Monoclinic Mn7Ni3 from first principles

This crystal was derived from Fe7Ni3 (C2/m) by replacing Fe by Mn.

How was it computed?
The geometry is from PBEsol (420 eV cutoff) under symmetry constraints. Single-point runs followed with the hybrid HSE06. Values from the machine-learned potential SevenNet-l3i5 follow a separate relaxation.

Computing times, on virtual CPUs of a shared AMD EPYC server
Method | k-points | One run
PBEsol | 10×7×10 | 2.6 min on 2 CPUs
HSE06 | 10×7×10 | 2.9 min on 16 CPUs
SevenNet-l3i5 | n/a | under 1 s on 1 CPU
One run is the wall time to compute the 10-atom cell from scratch, at fixed geometry with those k-points, plus any analysis of its bands, orbitals and charges, which differs between methods.

The formation energy's elemental references include antiferromagnetic fcc Mn. HSE06 tends to make a metal's bands too wide and its moments too large, so a GGA is often nearer to measurement. The density of states is a broadened average over interpolated bands, and can be 20% or more from the value at the Fermi level itself. Bulk Mn7Ni3 was computed with parallel spins. At its relaxed geometry under PBEsol, the lower of two antiparallel starts ends about 45 meV per magnetic atom lower, so the moment, gap and stability given are not the ground state's.

Where are the atoms?
{"space_group": "C2/m (No. 12)", "abc_angstrom": [12.562, 3.476, 4.925], "angles": [90, 101.11, 90], "sites": [["Mn", "2a", 0, 0, 0], ["Mn", "4i", 0.1986, 0, 0.5982], ["Mn", "4i", 0.402, 0, 0.1991], ["Mn", "4i", 0.6009, 0, 0.2998], ["Ni", "2c", 0, 0, 0.5], ["Ni", "4i", 0.1989, 0, 0.0963]]}

What does the calculation predict?
Property | Method and value
Formation energy (eV/atom) | SevenNet-l3i5 gives 0.006
Spin moment per atom (μB) | HSE06 gives 2.12
Volume per atom (Å³) | SevenNet-l3i5 gives 10.91
Bulk modulus (GPa) | SevenNet-l3i5 gives 133
Density of states at E_F (states/eV per atom) | HSE06 gives 0.33

r2SCAN in a DFT program has no result, as it relaxes the parent to another structure.

What is known of its stability?
At 0 K, PBEsol finds no imaginary vibration at the zone centre.